Relaxed structures: Sc2PbHfO6

In Sc2PbHfO6, one Sc atom in 8 (site 2 of 2) was replaced by Mg, Mn or Cd. All runs used one cell of 40 atoms, in which the atoms and the lattice relaxed.

Sc2PbHfO6 (R3), relaxed in PBEsol:
{"group": "R3", "cell": {"a": 5.527, "c": 14.558}, "sites": [["Hf", "3a", 0, 0, 0.9872], ["O", "9b", 0.0056, 0.3476, 0.0426], ["O", "9b", 0.0267, 0.583, 0.5508], ["Pb", "3a", 0, 0, 0.5147], ["Sc", "3a", 0, 0, 0.2861], ["Sc", "3a", 0, 0, 0.7779]]}

Sc2PbHfO6 (R3), relaxed in r2SCAN+rVV10:
{"group": "R3", "cell": {"a": 5.537, "c": 14.57}, "sites": [["Hf", "3a", 0, 0, 0.9871], ["O", "9b", 0.0053, 0.3472, 0.0424], ["O", "9b", 0.0268, 0.5839, 0.5508], ["Pb", "3a", 0, 0, 0.5154], ["Sc", "3a", 0, 0, 0.2861], ["Sc", "3a", 0, 0, 0.7779]]}

Mg substituting for Sc (site 2 of 2) in Sc2PbHfO6 (R3), 1 in 8, spin-polarized, relaxed in r2SCAN:
{"group": "R3", "cell": {"a": 11.064, "c": 14.612}, "sites": [["Hf", "3a", 0, 0, 0.9858], ["Hf", "9b", 0.0047, 0.5033, 0.988], ["Mg", "3a", 0, 0, 0.2808], ["O", "9b", 0.0057, 0.8353, 0.7101], ["O", "9b", 0.0065, 0.3382, 0.7066], ["O", "9b", 0.0525, 0.6812, 0.219], ["O", "9b", 0.0538, 0.1849, 0.2178], ["O", "9b", 0.1381, 0.4596, 0.2169], ["O", "9b", 0.1547, 0.0431, 0.8846], ["O", "9b", 0.1615, 0.1572, 0.3791], ["O", "9b", 0.1621, 0.6692, 0.709], ["Pb", "3a", 0, 0, 0.5016], ["Pb", "9b", 0.1662, 0.8329, 0.8497], ["Sc", "3a", 0, 0, 0.7766], ["Sc", "9b", 0.0019, 0.503, 0.2873], ["Sc", "9b", 0.0031, 0.5016, 0.7785]]}

Mg substituting for Sc (site 2 of 2) in Sc2PbHfO6 (R3), 1 in 8, spin-polarized, relaxed in PBEsol:
{"group": "R3", "cell": {"a": 11.031, "c": 14.504}, "sites": [["Hf", "3a", 0, 0, 0.9873], ["Hf", "9b", 0.0037, 0.502, 0.9878], ["Mg", "3a", 0, 0, 0.284], ["O", "9b", 0.0067, 0.8363, 0.7097], ["O", "9b", 0.0079, 0.3376, 0.7093], ["O", "9b", 0.052, 0.6802, 0.2179], ["O", "9b", 0.0532, 0.1825, 0.2171], ["O", "9b", 0.13, 0.4502, 0.2174], ["O", "9b", 0.1533, 0.0381, 0.8846], ["O", "9b", 0.1633, 0.6716, 0.7097], ["O", "9b", 0.1644, 0.1584, 0.3768], ["Pb", "3a", 0, 0, 0.5058], ["Pb", "9b", 0.168, 0.3378, 0.8489], ["Sc", "3a", 0, 0, 0.7765], ["Sc", "9b", 0.0012, 0.5006, 0.7778], ["Sc", "9b", 0.0015, 0.5011, 0.2866]]}

Mg substituting for Sc (site 2 of 2) in Sc2PbHfO6 (R3), 1 in 8, spin-polarized, relaxed in r2SCAN+rVV10:
{"group": "R3", "cell": {"a": 11.039, "c": 14.533}, "sites": [["Hf", "3a", 0, 0, 0.9861], ["Hf", "9b", 0.0048, 0.5035, 0.9882], ["Mg", "3a", 0, 0, 0.2812], ["O", "9b", 0.0062, 0.8353, 0.7103], ["O", "9b", 0.0066, 0.3382, 0.7068], ["O", "9b", 0.0528, 0.6809, 0.2185], ["O", "9b", 0.0541, 0.1845, 0.2175], ["O", "9b", 0.1376, 0.459, 0.2167], ["O", "9b", 0.1547, 0.0429, 0.8842], ["O", "9b", 0.1612, 0.1562, 0.3787], ["O", "9b", 0.1621, 0.6697, 0.709], ["Pb", "3a", 0, 0, 0.5024], ["Pb", "9b", 0.1665, 0.8326, 0.8505], ["Sc", "3a", 0, 0, 0.7765], ["Sc", "9b", 0.0018, 0.5027, 0.2874], ["Sc", "9b", 0.0029, 0.5015, 0.7782]]}

Mn substituting for Sc (site 2 of 2) in Sc2PbHfO6 (R3), 1 in 8, spin-polarized, relaxed in r2SCAN:
{"group": "R3", "cell": {"a": 11.05, "c": 14.637}, "sites": [["Hf", "3a", 0, 0, 0.9865], ["Hf", "9b", 0.0032, 0.5009, 0.9871], ["Mn", "3a", 0, 0, 0.2864], ["O", "9b", 0.0044, 0.8355, 0.7086], ["O", "9b", 0.0071, 0.3379, 0.7092], ["O", "9b", 0.0513, 0.1735, 0.2197], ["O", "9b", 0.0552, 0.6814, 0.217], ["O", "9b", 0.1232, 0.4417, 0.2175], ["O", "9b", 0.1538, 0.0426, 0.8845], ["O", "9b", 0.1624, 0.6697, 0.7093], ["O", "9b", 0.1634, 0.1545, 0.3743], ["Pb", "3a", 0, 0, 0.5109], ["Pb", "9b", 0.1671, 0.3353, 0.8495], ["Sc", "3a", 0, 0, 0.7776], ["Sc", "9b", 0.0008, 0.5008, 0.2864], ["Sc", "9b", 0.0013, 0.501, 0.778]]}

Mn substituting for Sc (site 2 of 2) in Sc2PbHfO6 (R3), 1 in 8, spin-polarized, relaxed in PBEsol:
{"group": "R3", "cell": {"a": 11.0, "c": 14.551}, "sites": [["Hf", "3a", 0, 0, 0.9867], ["Hf", "9b", 0.0037, 0.5012, 0.9875], ["Mn", "3a", 0, 0, 0.2865], ["O", "9b", 0.0049, 0.8354, 0.709], ["O", "9b", 0.0077, 0.3379, 0.7095], ["O", "9b", 0.0516, 0.1725, 0.2194], ["O", "9b", 0.0558, 0.6813, 0.2166], ["O", "9b", 0.1223, 0.4407, 0.2172], ["O", "9b", 0.154, 0.0435, 0.884], ["O", "9b", 0.1625, 0.6705, 0.7096], ["O", "9b", 0.163, 0.1532, 0.3742], ["Pb", "3a", 0, 0, 0.5106], ["Pb", "9b", 0.1668, 0.3351, 0.8496], ["Sc", "3a", 0, 0, 0.7775], ["Sc", "9b", 0.001, 0.5009, 0.2865], ["Sc", "9b", 0.0016, 0.5012, 0.778]]}

Mn substituting for Sc (site 2 of 2) in Sc2PbHfO6 (R3), 1 in 8, spin-polarized, relaxed in r2SCAN+rVV10:
{"group": "R3", "cell": {"a": 11.025, "c": 14.56}, "sites": [["Hf", "3a", 0, 0, 0.9867], ["Hf", "9b", 0.0033, 0.5011, 0.9874], ["Mn", "3a", 0, 0, 0.2865], ["O", "9b", 0.0049, 0.8355, 0.7088], ["O", "9b", 0.0074, 0.3378, 0.7093], ["O", "9b", 0.0517, 0.1735, 0.2192], ["O", "9b", 0.0553, 0.6811, 0.2166], ["O", "9b", 0.1231, 0.4415, 0.2172], ["O", "9b", 0.1539, 0.0426, 0.8841], ["O", "9b", 0.1625, 0.6703, 0.7094], ["O", "9b", 0.1629, 0.1538, 0.3741], ["Pb", "3a", 0, 0, 0.5117], ["Pb", "9b", 0.1672, 0.3353, 0.8501], ["Sc", "3a", 0, 0, 0.7775], ["Sc", "9b", 0.0008, 0.5007, 0.2864], ["Sc", "9b", 0.0014, 0.501, 0.7779]]}

Cd substituting for Sc (site 2 of 2) in Sc2PbHfO6 (R3), 1 in 8, spin-polarized, relaxed in r2SCAN:
{"group": "R3", "cell": {"a": 11.157, "c": 14.645}, "sites": [["Cd", "3a", 0, 0, 0.2773], ["Hf", "3a", 0, 0, 0.9866], ["Hf", "9b", 0.1672, 0.8321, 0.3216], ["O", "9b", 0.002, 0.8327, 0.3819], ["O", "9b", 0.0075, 0.3375, 0.7068], ["O", "9b", 0.0076, 0.8387, 0.7103], ["O", "9b", 0.0522, 0.6818, 0.2208], ["O", "9b", 0.0529, 0.1995, 0.2153], ["O", "9b", 0.1419, 0.466, 0.2175], ["O", "9b", 0.1545, 0.0435, 0.8848], ["O", "9b", 0.1632, 0.6683, 0.7095], ["Pb", "3a", 0, 0, 0.5024], ["Pb", "9b", 0.0049, 0.5034, 0.5148], ["Sc", "3a", 0, 0, 0.7771], ["Sc", "9b", 0.0013, 0.5033, 0.2867], ["Sc", "9b", 0.0014, 0.5004, 0.7773]]}

Cd substituting for Sc (site 2 of 2) in Sc2PbHfO6 (R3), 1 in 8, spin-polarized, relaxed in PBEsol:
{"group": "R3", "cell": {"a": 11.115, "c": 14.562}, "sites": [["Cd", "3a", 0, 0, 0.277], ["Hf", "3a", 0, 0, 0.9869], ["Hf", "9b", 0.1677, 0.8322, 0.3218], ["O", "9b", 0.0019, 0.8329, 0.3823], ["O", "9b", 0.0081, 0.8388, 0.7104], ["O", "9b", 0.0083, 0.3377, 0.7073], ["O", "9b", 0.0524, 0.1991, 0.2152], ["O", "9b", 0.0527, 0.6819, 0.2204], ["O", "9b", 0.1406, 0.4646, 0.2175], ["O", "9b", 0.1546, 0.0445, 0.8844], ["O", "9b", 0.1632, 0.6688, 0.7098], ["Pb", "3a", 0, 0, 0.5014], ["Pb", "9b", 0.0054, 0.504, 0.5145], ["Sc", "3a", 0, 0, 0.777], ["Sc", "9b", 0.0014, 0.5033, 0.2866], ["Sc", "9b", 0.0016, 0.5002, 0.7771]]}

Cd substituting for Sc (site 2 of 2) in Sc2PbHfO6 (R3), 1 in 8, spin-polarized, relaxed in r2SCAN+rVV10:
{"group": "R3", "cell": {"a": 11.134, "c": 14.56}, "sites": [["Cd", "3a", 0, 0, 0.277], ["Hf", "3a", 0, 0, 0.9869], ["Hf", "9b", 0.1672, 0.8321, 0.3218], ["O", "9b", 0.0019, 0.8332, 0.3817], ["O", "9b", 0.0079, 0.3375, 0.7069], ["O", "9b", 0.0081, 0.8387, 0.7104], ["O", "9b", 0.0526, 0.6817, 0.2203], ["O", "9b", 0.0528, 0.1993, 0.2152], ["O", "9b", 0.1415, 0.4657, 0.2171], ["O", "9b", 0.1545, 0.0436, 0.8844], ["O", "9b", 0.1632, 0.6687, 0.7097], ["Pb", "3a", 0, 0, 0.5026], ["Pb", "9b", 0.0048, 0.5035, 0.5156], ["Sc", "3a", 0, 0, 0.777], ["Sc", "9b", 0.0011, 0.5002, 0.7771], ["Sc", "9b", 0.0013, 0.5032, 0.2867]]}
